Relaxed structures: Mg3HfTi2N6

In Mg3HfTi2N6, a fraction x of the Ti atoms was replaced by Zr. Every composition used one cell of 12 atoms with 2 of these sites, and the atoms and the lattice relaxed.

Mg3HfTi2N6 (C2/m), relaxed in optPBE-vdW (VASP):
{"group": "C2/m", "cell": {"a": 5.35, "b": 9.271, "c": 5.363, "beta": 109.37}, "sites": [["Hf", "2d", 0, 0.5, 0.5], ["Mg", "2a", 0, 0, 0], ["Mg", "4g", 0, 0.3308, 0], ["N", "4i", 0.236, 0, 0.7343], ["N", "8j", 0.2484, 0.329, 0.7323], ["Ti", "4h", 0, 0.1666, 0.5]]}

Mg3HfZrTiN6 (C2), relaxed in PBEsol (our DFT code):
{"group": "C2", "cell": {"a": 5.415, "b": 9.385, "c": 5.372, "beta": 109.56}, "sites": [["Hf", "2b", 0, 0.5003, 0.5], ["Mg", "2a", 0, 0.3332, 0], ["Mg", "2a", 0, 0.6702, 0], ["Mg", "2a", 0, 0.9966, 0], ["N", "4c", 0.2386, 0.6711, 0.7356], ["N", "4c", 0.2412, 0.9945, 0.7351], ["N", "4c", 0.2457, 0.8342, 0.2669], ["Ti", "2b", 0, 0.8335, 0.5], ["Zr", "2b", 0, 0.1665, 0.5]]}

Mg3HfZrTiN6 (C2), relaxed in optPBE-vdW (VASP):
{"group": "C2", "cell": {"a": 5.465, "b": 9.473, "c": 5.419, "beta": 109.56}, "sites": [["Hf", "2b", 0, 0.5005, 0.5], ["Mg", "2a", 0, 0.3332, 0], ["Mg", "2a", 0, 0.6706, 0], ["Mg", "2a", 0, 0.9963, 0], ["N", "4c", 0.2391, 0.6705, 0.7371], ["N", "4c", 0.2422, 0.9945, 0.7362], ["N", "4c", 0.246, 0.8344, 0.2656], ["Ti", "2b", 0, 0.8339, 0.5], ["Zr", "2b", 0, 0.1667, 0.5]]}
